Relaxed structures: HfZrIn

In HfZrIn, every Zr atom was replaced by Sc or Ti. Each began in the structure of HfZrIn, and the atoms and the lattice relaxed within its symmetry.

HfZrIn (P4/nmm), relaxed in optB88-vdW (VASP):
{"group": "P4/nmm", "origin": 2, "cell": {"a": 4.203, "c": 7.837}, "sites": [["Hf", "2a", 0.25, 0.75, 0], ["In", "2c", 0.25, 0.25, 0.2877], ["Zr", "2c", 0.25, 0.25, 0.6691]]}

HfZrIn (P4/nmm), relaxed in rMS-RPBEl (VASP):
{"group": "P4/nmm", "origin": 2, "cell": {"a": 4.193, "c": 7.844}, "sites": [["Hf", "2a", 0.25, 0.75, 0], ["In", "2c", 0.25, 0.25, 0.2827], ["Zr", "2c", 0.25, 0.25, 0.6646]]}

HfZrIn (P4/nmm), relaxed in r2SCAN+SOC (our DFT code):
{"group": "P4/nmm", "origin": 2, "cell": {"a": 4.21, "c": 7.819}, "sites": [["Hf", "2a", 0.25, 0.75, 0], ["In", "2c", 0.25, 0.25, 0.284], ["Zr", "2c", 0.25, 0.25, 0.6679]]}

HfZrIn (P4/nmm), relaxed in HISS (our DFT code):
{"group": "P4/nmm", "origin": 2, "cell": {"a": 4.22, "c": 7.787}, "sites": [["Hf", "2a", 0.25, 0.75, 0], ["In", "2c", 0.25, 0.25, 0.2837], ["Zr", "2c", 0.25, 0.25, 0.6688]]}

HfZrIn (P4/nmm), relaxed in rev-vdW-DF2 (CP2K):
{"group": "P4/nmm", "origin": 2, "cell": {"a": 4.209, "c": 7.836}, "sites": [["Hf", "2a", 0.25, 0.75, 0], ["In", "2c", 0.25, 0.25, 0.2858], ["Zr", "2c", 0.25, 0.25, 0.6676]]}

HfScIn (P4/nmm), relaxed in rMS-RPBEl (VASP):
{"group": "P4/nmm", "origin": 2, "cell": {"a": 4.25, "c": 7.874}, "sites": [["Hf", "2a", 0.25, 0.75, 0], ["In", "2c", 0.25, 0.25, 0.2786], ["Sc", "2c", 0.25, 0.25, 0.6698]]}

HfScIn (P4/nmm), relaxed in r2SCAN+SOC (our DFT code):
{"group": "P4/nmm", "origin": 2, "cell": {"a": 4.251, "c": 7.825}, "sites": [["Hf", "2a", 0.25, 0.75, 0], ["In", "2c", 0.25, 0.25, 0.2792], ["Sc", "2c", 0.25, 0.25, 0.6696]]}

HfScIn (P4/nmm), relaxed in HSE06 (our DFT code):
{"group": "P4/nmm", "origin": 2, "cell": {"a": 4.27, "c": 7.827}, "sites": [["Hf", "2a", 0.25, 0.75, 0], ["In", "2c", 0.25, 0.25, 0.2788], ["Sc", "2c", 0.25, 0.25, 0.6709]]}

HfTiIn (P4/nmm), relaxed in optB88-vdW (VASP):
{"group": "P4/nmm", "origin": 2, "cell": {"a": 4.132, "c": 7.516}, "sites": [["Hf", "2a", 0.25, 0.75, 0], ["In", "2c", 0.25, 0.25, 0.3082], ["Ti", "2c", 0.25, 0.25, 0.69]]}

HfTiIn (P4/nmm), relaxed in rMS-RPBEl (VASP):
{"group": "P4/nmm", "origin": 2, "cell": {"a": 4.12, "c": 7.531}, "sites": [["Hf", "2a", 0.25, 0.75, 0], ["In", "2c", 0.25, 0.25, 0.3032], ["Ti", "2c", 0.25, 0.25, 0.6843]]}

HfTiIn (P4/nmm), relaxed in r2SCAN+SOC (our DFT code):
{"group": "P4/nmm", "origin": 2, "cell": {"a": 4.131, "c": 7.502}, "sites": [["Hf", "2a", 0.25, 0.75, 0], ["In", "2c", 0.25, 0.25, 0.3033], ["Ti", "2c", 0.25, 0.25, 0.6859]]}

HfTiIn (P4/nmm), relaxed in HISS (our DFT code):
{"group": "P4/nmm", "origin": 2, "cell": {"a": 4.131, "c": 7.497}, "sites": [["Hf", "2a", 0.25, 0.75, 0], ["In", "2c", 0.25, 0.25, 0.3036], ["Ti", "2c", 0.25, 0.25, 0.6855]]}

HfTiIn (P4/nmm), relaxed in HSE06 (our DFT code):
{"group": "P4/nmm", "origin": 2, "cell": {"a": 4.141, "c": 7.497}, "sites": [["Hf", "2a", 0.25, 0.75, 0], ["In", "2c", 0.25, 0.25, 0.3051], ["Ti", "2c", 0.25, 0.25, 0.6884]]}

HfTiIn (P4/nmm), relaxed in rev-vdW-DF2 (CP2K):
{"group": "P4/nmm", "origin": 2, "cell": {"a": 4.14, "c": 7.506}, "sites": [["Hf", "2a", 0.25, 0.75, 0], ["In", "2c", 0.25, 0.25, 0.3075], ["Ti", "2c", 0.25, 0.25, 0.6905]]}

HfTiIn (P4/nmm), held on the lattice of HfZrIn, relaxed in r2SCAN (our DFT code):
{"group": "P4/nmm", "origin": 2, "cell": {"a": 4.21, "c": 7.827}, "sites": [["Hf", "2a", 0.25, 0.75, 0], ["In", "2c", 0.25, 0.25, 0.3], ["Ti", "2c", 0.25, 0.25, 0.6925]]}

HfTiIn (P4/nmm), held on the lattice of HfZrIn, relaxed in PBEsol (our DFT code):
{"group": "P4/nmm", "origin": 2, "cell": {"a": 4.153, "c": 7.781}, "sites": [["Hf", "2a", 0.25, 0.75, 0], ["In", "2c", 0.25, 0.25, 0.3023], ["Ti", "2c", 0.25, 0.25, 0.6925]]}

HfTiIn (P4/nmm), held on the lattice of HfZrIn, relaxed in rMS-RPBEl (VASP):
{"group": "P4/nmm", "origin": 2, "cell": {"a": 4.193, "c": 7.844}, "sites": [["Hf", "2a", 0.25, 0.75, 0], ["In", "2c", 0.25, 0.25, 0.3008], ["Ti", "2c", 0.25, 0.25, 0.6903]]}

HfTiIn (P4/nmm), held on the lattice of HfZrIn, relaxed in r2SCAN+SOC (our DFT code):
{"group": "P4/nmm", "origin": 2, "cell": {"a": 4.21, "c": 7.82}, "sites": [["Hf", "2a", 0.25, 0.75, 0], ["In", "2c", 0.25, 0.25, 0.2997], ["Ti", "2c", 0.25, 0.25, 0.6926]]}

HfTiIn (P4/nmm), held on the lattice of HfZrIn, relaxed in HSE06 (our DFT code):
{"group": "P4/nmm", "origin": 2, "cell": {"a": 4.222, "c": 7.806}, "sites": [["Hf", "2a", 0.25, 0.75, 0], ["In", "2c", 0.25, 0.25, 0.3025], ["Ti", "2c", 0.25, 0.25, 0.6956]]}
